Relaxed structures: PuNi3

The amount of Au in PuNi3 was varied, by putting it in place of one Ni atom (site 1 of 3) in cells of 36 and 12 atoms. In each cell the atoms and the lattice relaxed.

PuNi3 (R-3m), spin-polarized, relaxed in PBEsol:
{"group": "R-3m", "cell": {"a": 4.856, "c": 23.904}, "sites": [["Ni", "3b", 0, 0, 0.5], ["Ni", "6c", 0, 0, 0.333], ["Ni", "18h", 0.0007, 0.5003, 0.9178], ["Pu", "3a", 0, 0, 0], ["Pu", "6c", 0, 0, 0.1421]]}

Au substituting for Ni (site 1 of 3) in PuNi3 (R-3m), 11.1% Au, spin-polarized, relaxed in PBEsol:
12
Lattice="-4.9046 0 0 2.4523 -4.3433 -0.0124 2.4523 1.4712 8.0671" pbc="T T T"
Au -2.452 0.004 1.891
Ni -1.222 -2.167 2.021
Ni 1.222 -2.167 2.021
Pu 0 0.013 3.549
Ni 2.452 -1.495 4.071
Pu 0 -2.86 4.662
Ni -1.226 -0.698 6.033
Ni 1.226 -0.698 6.033
Ni 2.452 -2.872 6.14
Pu 0 -2.866 7.975
Ni 2.452 -1.223 8.023
Ni 0 -0.168 8.004
